Relaxed structures: GaAl3N2P2

In GaAl3N2P2, every P atom was replaced by As or Sb. Each began in the structure of GaAl3N2P2, and the atoms and the lattice relaxed within its symmetry.

GaAl3N2P2 (P3m1), relaxed in MS1 (VASP):
{"group": "P3m1", "cell": {"a": 3.525, "c": 11.513}, "sites": [["Al", "1a", 0, 0, 0.2517], ["Al", "1c", "2/3", "1/3", 0.5423], ["Al", "1c", "2/3", "1/3", 0.9616], ["Ga", "1a", 0, 0, 0.7529], ["N", "1a", 0, 0, 0.921], ["N", "1c", "2/3", "1/3", 0.7068], ["P", "1a", 0, 0, 0.4565], ["P", "1c", "2/3", "1/3", 0.1671]]}

GaAl3N2As2 (P3m1), relaxed in r2SCAN (our DFT code):
{"group": "P3m1", "cell": {"a": 3.576, "c": 11.767}, "sites": [["Al", "1a", 0, 0, 0.2529], ["Al", "1c", "2/3", "1/3", 0.5512], ["Al", "1c", "2/3", "1/3", 0.9532], ["As", "1a", 0, 0, 0.4586], ["As", "1c", "2/3", "1/3", 0.1617], ["Ga", "1a", 0, 0, 0.7533], ["N", "1a", 0, 0, 0.9175], ["N", "1c", "2/3", "1/3", 0.7116]]}

GaAl3N2As2 (P3m1), relaxed in PBEsol (our DFT code):
{"group": "P3m1", "cell": {"a": 3.563, "c": 11.806}, "sites": [["Al", "1a", 0, 0, 0.2534], ["Al", "1c", "2/3", "1/3", 0.5531], ["Al", "1c", "2/3", "1/3", 0.951], ["As", "1a", 0, 0, 0.4586], ["As", "1c", "2/3", "1/3", 0.1599], ["Ga", "1a", 0, 0, 0.7532], ["N", "1a", 0, 0, 0.9174], ["N", "1c", "2/3", "1/3", 0.7134]]}

GaAl3N2As2 (P3m1), relaxed in MS1 (VASP):
{"group": "P3m1", "cell": {"a": 3.602, "c": 11.782}, "sites": [["Al", "1a", 0, 0, 0.2524], ["Al", "1c", "2/3", "1/3", 0.5518], ["Al", "1c", "2/3", "1/3", 0.9519], ["As", "1a", 0, 0, 0.4592], ["As", "1c", "2/3", "1/3", 0.1614], ["Ga", "1a", 0, 0, 0.7539], ["N", "1a", 0, 0, 0.9171], ["N", "1c", "2/3", "1/3", 0.7123]]}

GaAl3N2Sb2 (P3m1), unstable to distortion according to a learned potential, relaxed in PBEsol (our DFT code) (doubtful: it relaxed to a cell whose proportions differ from the given one's by over 8%):
{"group": "P3m1", "cell": {"a": 3.132, "c": 16.166}, "sites": [["Al", "1a", 0, 0, 0.2716], ["Al", "1c", "2/3", "1/3", 0.6123], ["Al", "1c", "2/3", "1/3", 0.93], ["Ga", "1a", 0, 0, 0.7719], ["N", "1a", 0, 0, 0.8943], ["N", "1c", "2/3", "1/3", 0.7318], ["Sb", "1a", 0, 0, 0.447], ["Sb", "1c", "2/3", "1/3", 0.1011]]}

GaAl3N2Sb2 (P3m1), unstable to distortion according to a learned potential, relaxed in MS1 (VASP) (doubtful: it relaxed to a cell whose proportions differ from the given one's by over 8%):
{"group": "P3m1", "cell": {"a": 3.131, "c": 16.149}, "sites": [["Al", "1a", 0, 0, 0.2701], ["Al", "1c", "2/3", "1/3", 0.6122], ["Al", "1c", "2/3", "1/3", 0.9303], ["Ga", "1a", 0, 0, 0.7718], ["N", "1a", 0, 0, 0.8949], ["N", "1c", "2/3", "1/3", 0.7321], ["Sb", "1a", 0, 0, 0.4457], ["Sb", "1c", "2/3", "1/3", 0.1029]]}

GaAl3N2As2 (P3m1), held on the lattice of GaAl3N2P2, relaxed in r2SCAN (our DFT code):
{"group": "P3m1", "cell": {"a": 3.503, "c": 11.538}, "sites": [["Al", "1a", 0, 0, 0.2534], ["Al", "1c", "2/3", "1/3", 0.5521], ["Al", "1c", "2/3", "1/3", 0.9517], ["As", "1a", 0, 0, 0.4581], ["As", "1c", "2/3", "1/3", 0.1598], ["Ga", "1a", 0, 0, 0.7528], ["N", "1a", 0, 0, 0.9186], ["N", "1c", "2/3", "1/3", 0.7136]]}

GaAl3N2As2 (P3m1), held on the lattice of GaAl3N2P2, relaxed in PBEsol (our DFT code):
{"group": "P3m1", "cell": {"a": 3.491, "c": 11.568}, "sites": [["Al", "1a", 0, 0, 0.2537], ["Al", "1c", "2/3", "1/3", 0.554], ["Al", "1c", "2/3", "1/3", 0.9495], ["As", "1a", 0, 0, 0.458], ["As", "1c", "2/3", "1/3", 0.1579], ["Ga", "1a", 0, 0, 0.7527], ["N", "1a", 0, 0, 0.9185], ["N", "1c", "2/3", "1/3", 0.7156]]}

GaAl3N2As2 (P3m1), held on the lattice of GaAl3N2P2, relaxed in MS1 (VASP):
{"group": "P3m1", "cell": {"a": 3.525, "c": 11.513}, "sites": [["Al", "1a", 0, 0, 0.2534], ["Al", "1c", "2/3", "1/3", 0.5532], ["Al", "1c", "2/3", "1/3", 0.9497], ["As", "1a", 0, 0, 0.4593], ["As", "1c", "2/3", "1/3", 0.1596], ["Ga", "1a", 0, 0, 0.7521], ["N", "1a", 0, 0, 0.9179], ["N", "1c", "2/3", "1/3", 0.7148]]}
